Crystal record: ZrHf2Nb (Pmm2)

ZrHf2Nb was derived from ScHf2Nb (Pmm2; itself made from HfZr by substitution) by replacing Sc by Zr.

Method
Structure relaxed by PBE in the program VASP. Relaxed separately: the machine-learned potential PET-OMAD-S and r2SCAN (VASP).

Computing times, on virtual CPUs of a shared server
Method | k-points | One run
PBE (VASP) | 13×8×7 | 99 s on 1 CPU
r2SCAN (VASP) | 13×8×7 | 3.4 min on 2 CPUs
PET-OMAD-S | n/a | under 1 s on 1 CPU
One run is the wall time to compute the 4-atom cell from scratch, at fixed geometry with those k-points, plus any analysis of its bands, orbitals and charges, which differs between methods.

A machine-learned potential finds that this structure, once disturbed, distorts and gains at least 12 meV per atom. The density of states is a broadened average over interpolated bands, and can be 20% or more from the value at the Fermi level itself. PBE: This metal's shear constants change too much with the k-mesh or smearing to give. The Fermi velocity is from interpolated bands, which at times puts it 10 to 20% too low.

Properties
Formation energy (eV/atom): PBE gives 0.115, PET-OMAD-S gives 0.112, r2SCAN gives 0.109
Volume per atom (Å³): PBE gives 21.52, PET-OMAD-S gives 20.85, r2SCAN gives 21.46
Bulk modulus (GPa): PBE gives 113
Density of states at E_F (states/eV per atom): PBE gives 1.20, r2SCAN gives 1.06
Highest phonon at Γ (cm⁻¹): PBE gives 147, PET-OMAD-S gives 160
Mean Fermi velocity (10⁵ m/s): PBE gives 3.1, r2SCAN gives 3.3

It has no band gap in PBE, and the states at the Fermi level are mainly Hf d, Nb d and Zr d.

Stability
At 0 K, PET-OMAD-S finds it unstable against strain. In PBE it is unstable against its elements.

Structure
The crystal is orthorhombic (Pmm2). Its primitive cell in extended XYZ format, in Å:
4
Lattice="-3.0505 0 0 0 -5.0589 0 0 0 5.5781" pbc="T T T"
Zr 0 0 5.479
Nb -1.525 0 2.635
Hf -1.525 -2.529 1.091
Hf 0 -2.529 3.812